Er14CrSn2As12 (R3)

The starting structure is that of Sr14Sn3As12 (R3), with Sr replaced by Er, and the Sn on one of its sites replaced by Cr.

Method
VASP relaxed the atoms and the lattice in PBE, with PBE PAW potentials (Cr_pv, As, Sn_d, Er_3), a 520 eV cutoff, Gaussian smearing of 0.1 eV and 3×3×3 k-points along the computed cell's own vectors. The spins are collinear and spin–orbit coupling is left out, so no moment has an orbital part. An atom's moment is the part within a sphere round it, so the atoms' moments needn't add up to the cell's. In a test, such moments on V to Ni lay typically 0.2 to 0.4 μB from measured ordered moments.

Computing times, on virtual CPUs of a shared server
Method | k-points | Work | Runs | Total CPU time
PBE (VASP) | 3×3×3 | 1 cell of 29 atoms, relaxed | 4 | 2.6 h
A total includes any relaxation, mostly from another method's geometry, and further runs for band edges, spin states, other properties or references, whose cells and meshes can differ.

A machine-learned potential finds that the relaxed structure, once disturbed, distorts and gains about 14 meV per atom or more. The atoms moved far, or the cell changed much in shape, as it relaxed. So its bonds may not be those of the starting structure. The 4f electrons of Er are frozen in the core, as in Er³⁺, so no computed moment includes theirs. By Hund's rules the free ion has 9 μB, from spin and orbit together, and a crystal's field can lower that. The PBE formation energy is against the pure elements, each relaxed by the same method, and has no fitted corrections. In a test on known compounds, such values lay typically 0.05 eV per atom from measured enthalpies, and over 0.18 in one case of ten. It doesn't show whether the crystal is stable against other compounds.

Structure
The crystal is trigonal, R3 (No. 146, hexagonal axes), with a = 12.198 Å, c = 15.789 Å. These and the sites are of the conventional cell, and the computed one has 29 atoms.

Element | Site | Position | Spin moment in PBE, without the 4f electrons of Er (μB)
Cr | 3a | 0, 0, 0.5712 | 2.70
As | 9b | 0.1059, 0.4956, 0.2273 | −0.01
As | 9b | 0.4109, 0.2754, 0.1401 | 0.01
As | 9b | 0.1704, 0.2177, 0.3067 | 0.00
As | 9b | 0.0433, 0.2226, 0.0729 | 0.00
Sn | 3a | 0, 0, 0.9066 | 0.00
Sn | 3a | 0, 0, 0.7299 | −0.11
Er | 9b | 0.2587, 0.3889, 0.1659 | 0.00
Er | 9b | 0.4647, 0.0595, 0.0775 | −0.03
Er | 9b | 0.2922, 0.0711, 0.2511 | 0.01
Er | 9b | 0.6055, 0.0784, 0.3233 | 0.00
Er | 3a | 0, 0, 0.1619 | −0.01
Er | 3a | 0, 0, 0.3902 | 0.01

Results
Property | Method and value
Net spin moment of the 29-atom cell, without the 4f electrons of Er | PBE gives 2.78 μB
Formation energy | PBE gives −0.996 eV/atom
Volume | PBE gives 23.39 Å³ per atom

In PBE the state given has parallel spins, and no gap or one of under 0.1 eV. Its spins started with sizes of 3 μB on Cr. The crystal was relaxed from a start with parallel spins. No other order was tried, so the true one is left open. The relaxation kept the symmetry of the atoms and their starting spins. Any distortions of under 0.02 Å were then averaged out.